Relaxed structures: VTa2NbO8

In VTa2NbO8, every Ta atom was replaced by Ru or Ir. Each began in the structure of VTa2NbO8, and the atoms and the lattice relaxed within its symmetry.

VTa2NbO8 (Pm), spin-polarized, relaxed in PBEsol (Quantum ESPRESSO):
{"group": "Pm", "cell": {"a": 4.789, "b": 2.951, "c": 9.609, "beta": 90.34}, "sites": [["Nb", "1b", 0.4906, 0.5, 0.7354], ["O", "1a", 0.2882, 0, 0.8538], ["O", "1a", 0.2969, 0, 0.3519], ["O", "1a", 0.702, 0, 0.1491], ["O", "1a", 0.7139, 0, 0.6449], ["O", "1b", 0.2015, 0.5, 0.5973], ["O", "1b", 0.2046, 0.5, 0.1052], ["O", "1b", 0.7862, 0.5, 0.9005], ["O", "1b", 0.8017, 0.5, 0.3995], ["Ta", "1a", 0.0031, 0, 0.9978], ["Ta", "1b", 0.5116, 0.5, 0.2626], ["V", "1a", 0.9997, 0, 0.5019]]}

VRu2NbO8 (Pm), held on the lattice of VTa2NbO8, spin-polarized, relaxed in PBEsol (Quantum ESPRESSO):
{"group": "Pm", "cell": {"a": 4.789, "b": 2.951, "c": 9.609, "beta": 90.34}, "sites": [["Nb", "1b", 0.4984, 0.5, 0.7577], ["O", "1a", 0.2798, 0, 0.851], ["O", "1a", 0.305, 0, 0.3508], ["O", "1a", 0.6651, 0, 0.6577], ["O", "1a", 0.7098, 0, 0.1513], ["O", "1b", 0.1792, 0.5, 0.5904], ["O", "1b", 0.2073, 0.5, 0.1056], ["O", "1b", 0.7796, 0.5, 0.9034], ["O", "1b", 0.819, 0.5, 0.3994], ["Ru", "1a", 0.9997, 0, 0.0141], ["Ru", "1b", 0.5169, 0.5, 0.2434], ["V", "1a", 0.0402, 0, 0.4751]]}
